Relaxed structures: Co3Ni

Superlattices of Co3Ni and Fe3Ni were built with (010) interfaces. Each has n planes of Co and then n of Fe, and n was varied. Indices refer to the conventional cell of the ordered crystal (C2/m). On the cubic axes of the simpler crystal in which Co and Ni aren't told apart, (010) is of the type {110}. Each stands free: its atoms and lattice relaxed, so the two kinds of layer share one in-plane lattice. The two pure crystals are given unstrained, in the same structure.

Fe3Ni (C2/m), spin-polarized, relaxed in PBEsol (VASP):
{"group": "C2/m", "cell": {"a": 8.262, "b": 2.421, "c": 4.381, "beta": 98.0}, "sites": [["Fe", "2b", 0, 0.5, 0], ["Fe", "4i", 0.2447, 0.5, 0.7469], ["Ni", "2c", 0, 0, 0.5]]}
